Computed properties of CoCu2Al6 (P-3m1)

This crystal was derived from RuCu2Al6 (C2/m; itself made from Al2Cu by substitution) by replacing Ru by Co.

PBEsol: plane-wave DFT (GPAW), gave the structure
PET-OMat-S: machine-learned potential, relaxed for itself

Computing times, on virtual CPUs of a shared server
Method | k-points | One run
PBEsol (GPAW) | 9×9×3 | 3 min on 2 CPUs
r2SCAN (VASP) | 9×9×3 | not given
PET-OMat-S | n/a | under 1 s on 1 CPU
One run is the wall time to compute the 9-atom cell from scratch, at fixed geometry with those k-points, plus any analysis of its bands, orbitals and charges, which differs between methods.

The density of states is a broadened average over interpolated bands, and can be 20% or more from the value at the Fermi level itself. The properties listed below are for a state with no moment on Co.

The crystal is trigonal (P-3m1). Its primitive cell in extended XYZ format, in Å:
9
Lattice="3.471 2.004 0.0115 -3.471 2.004 -0.0115 -0.0331 0 10.005" pbc="T T T"
Al 1.154 2.004 0.851
Al -0.009 0 2.612
Al -1.171 2.004 4.23
Al 1.138 2.004 5.775
Al -0.024 0 7.393
Al -1.187 2.004 9.154
Cu -1.162 2.004 1.649
Cu 1.129 2.004 8.357
Co -0.017 0 5.003

Property | Method and value
Formation energy (eV/atom) | PBEsol gives −0.221, PET-OMat-S gives −0.235
Volume per atom (Å³) | PBEsol gives 15.47, PET-OMat-S gives 15.76
Bulk modulus (GPa) | PET-OMat-S gives 98
Density of states at E_F (states/eV per atom) | PBEsol gives 0.39

It has no band gap in PBEsol, and the states at the Fermi level are mainly Co d and Al p.

At 0 K, PET-OMat-S finds no imaginary vibration in a supercell of 36 atoms.